Relaxed structures: Fe4B3

Films of Fe4B3 with (001) faces were cut to different thicknesses. Each has the bulk's composition, and bare surfaces. The in-plane lattice was held at the bulk's, and all atoms relaxed.

The (001) surface of Fe4B3 (C2/c), 3.7 Å film, spin-polarized, relaxed in PBEsol (VASP):
7
Lattice="4.0199 0 0 -1.0039 3.8925 0 0 0 16.2718" pbc="T T F"
Fe 1.596 0.338 6.82
B 0.385 2.138 6.759
Fe 3.6 0.906 8.069
B -0.35 2.966 8.136
Fe 1.693 2.384 8.202
Fe 1.643 0.302 9.452
B 2.685 3.47 9.512

The (001) surface of Fe4B3 (C2/c), 7.4 Å film, spin-polarized, relaxed in PBEsol (VASP):
14
Lattice="4.0199 0 0 -1.0039 3.8925 0 0 0 19.9716" pbc="T T F"
B 0.418 2.134 6.793
Fe 1.599 0.287 6.866
Fe 3.565 0.838 7.943
B -0.388 2.931 8.188
Fe 1.664 2.341 8.319
B 2.681 3.636 9.611
Fe 1.645 0.275 9.75
Fe -0.363 1.846 10.222
B 1.617 2.377 10.36
Fe 2.634 3.673 11.652
B 0.666 3.082 11.783
Fe 1.737 1.283 12.029
Fe -0.317 1.834 13.105
B -0.139 3.88 13.179

The (001) surface of Fe4B3 (C2/c), 11.1 Å film, spin-polarized, relaxed in PBEsol (VASP):
21
Lattice="4.0199 0 0 -1.0039 3.8925 0 0 0 23.6715" pbc="T T F"
B 0.427 2.139 6.787
Fe 1.609 0.29 6.865
Fe 3.576 0.845 7.94
B -0.379 2.937 8.182
Fe 1.672 2.342 8.319
B 2.691 3.635 9.6
Fe 1.661 0.28 9.757
Fe -0.343 1.844 10.211
B 1.634 2.384 10.377
Fe 2.678 3.693 11.614
B 0.645 3.069 11.836
Fe 1.745 1.301 12.057
B -0.266 3.856 13.294
Fe -0.295 1.807 13.461
Fe 1.71 3.357 13.915
B 1.686 1.299 14.072
Fe -0.316 3.882 15.352
B 0.772 2.045 15.49
Fe 2.783 1.459 15.732
Fe 1.733 3.309 16.806
B -0.201 2.626 16.884
